KBaAgVSe4 (I-4)

This crystal was built from NaBaAgSnSe4 (I-4) by replacing Sn by V, then replacing Na by K.

The geometry is from r2SCAN (our DFT code, 500 eV cutoff) under symmetry constraints. Single-point runs followed with MGGAC (VASP). Values from PBEsol (our DFT code) and the machine-learned potential PET-OMat-S follow a separate relaxation.

Computing times, on virtual CPUs of a shared AMD EPYC server
Method | k-points | One run
r2SCAN (our DFT code) | 7×7×7 | 4 min on 2 CPUs
PBEsol (our DFT code) | 7×7×7 | 2.9 min on 1 CPU
MGGAC (VASP) | 7×7×7 | not given
HSE06 (our DFT code) | 6×6×6 | 1.7 min on 16 CPUs
PET-OMat-S | n/a | under 1 s on 1 CPU
One run is the wall time to compute the 8-atom cell from scratch, at fixed geometry with those k-points, plus any analysis of its bands, orbitals and charges, which differs between methods.

r2SCAN tends to overstate a metal's moments. MGGAC is a meta-GGA whose exchange comes from a model hole and depends on the kinetic energy density alone. The density of states is a broadened average over interpolated bands, and can be 20% or more from the value at the Fermi level itself. Bulk KBaAgVSe4 was computed with parallel spins. At its relaxed geometry under PBEsol, the lower of two antiparallel starts ends about 25 meV per magnetic atom higher, and no other order was tried.

data_KBaAgVSe4
_symmetry_space_group_name_H-M 'I-4'
_symmetry_Int_Tables_number 82
_cell_length_a 7.627
_cell_length_b 7.627
_cell_length_c 8.016
_cell_angle_alpha 90
_cell_angle_beta 90
_cell_angle_gamma 90
loop_
_atom_site_label
_atom_site_fract_x
_atom_site_fract_y
_atom_site_fract_z
K1 0 0 0
Se1 0.2088 0.34 0.0957
Ag1 0 0 0.5
V1 0 0.5 0.25
Ba1 0.5 0 0.25

Property | r2SCAN | PBEsol | PET-OMat-S | MGGAC
Formation energy (eV/atom) | −1.174 | −0.934 | −0.975 | n/a
Spin moment per atom (μB) | 0.12 | 0.12 | n/a | 0.12
Volume per atom (Å³) | 29.14 | 27.95 | 30.02 | n/a
Density of states at E_F (states/eV per atom) | 0.32 | 0.44 | n/a | 0.14
Highest phonon at Γ (cm⁻¹) | 321 | 324 | 312 | n/a

It has no band gap in r2SCAN. PBEsol+DMFT in the program w2dynamics has no result, as its self-consistent loop didn't settle.

At 0 K, r2SCAN finds no imaginary vibration at the zone centre, though PBEsol finds it unstable against strain.